Orthorhombic TaZr2Ru4Ge2Si2 from first principles

This crystal was modelled from HfZr2Ni4Ge2Si2 (Immm) by replacing Ni by Ru, then replacing Hf by Ta.

How was it computed?
Our DFT code relaxed the cell in r2SCAN, with our DFT code's soft PAW datasets, plane waves to 500 eV, Gaussian smearing of 0.1 eV. A copy was also relaxed with the hybrid HSE06 (our DFT code), PBEsol (our DFT code) and the machine-learned potential PET-OMAD-S.

Computing times, on virtual CPUs of a shared AMD EPYC server
Method | k-points | One run
r2SCAN (our DFT code) | 8×8×8 | 2.5 min on 1 CPU
r2SCAN (VASP) | 8×8×8 | not given
PBEsol (our DFT code) | 8×8×8 | 90 s on 1 CPU
r2SCAN+D3(BJ) (our DFT code) | 8×8×8 | 1.8 min on 1 CPU
r2SCAN-L (VASP) | 8×8×8 | not given
HSE06 (our DFT code) | 8×8×8 | 71 s on 16 CPUs
HISS (our DFT code) | 8×8×8 | 69 s on 16 CPUs
PET-OMAD-S | n/a | under 1 s on 1 CPU
One run is the wall time to compute the 11-atom cell from scratch, at fixed geometry with those k-points, plus any analysis of its bands, orbitals and charges, which differs between methods.

A machine-learned potential finds that this structure, once disturbed, distorts and gains at least 43 meV per atom. HSE06 tends to make a metal's bands too wide and its moments too large, so a GGA is often nearer to measurement. The density of states is a broadened average over interpolated bands, and can be 20% or more from the value at the Fermi level itself.

What does the calculation predict?
Property | r2SCAN | HSE06 | PBEsol | PET-OMAD-S
Formation energy (eV/atom) | −0.641 | −0.752 | −0.635 | −0.643
Volume per atom (Å³) | 15.67 | 15.49 | 15.43 | 15.42
Bulk modulus (GPa) | n/a | n/a | 208 | 193
Density of states within 0.4 eV of E_F (states/eV per atom) | 0.51 | 0.34 | 0.57 | n/a
Shear modulus (GPa) | n/a | n/a | 89 | 79
Debye temperature from elasticity (K) | n/a | n/a | 410 | 387
Highest phonon at Γ (cm⁻¹) | n/a | n/a | 447 | 443

It has no band gap in r2SCAN. It has none in HSE06 or HISS either.

What is known of its stability?
At 0 K, PBEsol finds no imaginary vibration at the zone centre.

Where are the atoms?
The crystal is orthorhombic (Immm). Its primitive cell in extended XYZ format, in Å:
11
Lattice="-3.8462 0 0 0 6.7511 0 1.9231 -3.3755 -6.6372" pbc="T T T"
Si -1.923 3.376 -3.807
Si 0 0 -2.83
Ru -1.923 5.399 -2.338
Ru 0 -2.023 -4.299
Ru -1.923 1.352 -2.338
Ru 0 2.023 -4.299
Ge -1.923 4.807 0
Ge -1.923 1.944 0
Zr 0 3.376 -1.673
Zr -1.923 0 -4.964
Ta 0 0 0